Relaxed structures: Ti3TaNb2GeSi2

In Ti3TaNb2GeSi2, every Ta atom was replaced by V, Zr or Hf. Each began in the structure of Ti3TaNb2GeSi2, and the atoms and the lattice relaxed within its symmetry.

Ti3Nb2VGeSi2 (Amm2), relaxed in PBEsol:
{"group": "Amm2", "cell": {"a": 3.451, "b": 11.751, "c": 6.801}, "sites": [["Ge", "2b", 0.5, 0, 0.9969], ["Nb", "4e", 0.5, 0.2076, 0.2096], ["Si", "4d", 0, 0.1632, 0.5023], ["Ti", "2a", 0, 0, 0.2627], ["Ti", "4d", 0, 0.1306, 0.8687], ["V", "2b", 0.5, 0, 0.5792]]}

Ti3ZrNb2GeSi2 (Amm2), relaxed in PBEsol:
{"group": "Amm2", "cell": {"a": 3.575, "b": 11.932, "c": 6.834}, "sites": [["Ge", "2b", 0.5, 0, 0.0048], ["Nb", "4e", 0.5, 0.2067, 0.2046], ["Si", "4d", 0, 0.1698, 0.4977], ["Ti", "2a", 0, 0, 0.2583], ["Ti", "4d", 0, 0.1288, 0.8724], ["Zr", "2b", 0.5, 0, 0.5875]]}

Ti3HfNb2GeSi2 (Amm2), relaxed in PBEsol:
{"group": "Amm2", "cell": {"a": 3.563, "b": 11.887, "c": 6.835}, "sites": [["Ge", "2b", 0.5, 0, 0.0034], ["Hf", "2b", 0.5, 0, 0.5886], ["Nb", "4e", 0.5, 0.2066, 0.2056], ["Si", "4d", 0, 0.1688, 0.4982], ["Ti", "2a", 0, 0, 0.2573], ["Ti", "4d", 0, 0.129, 0.8715]]}
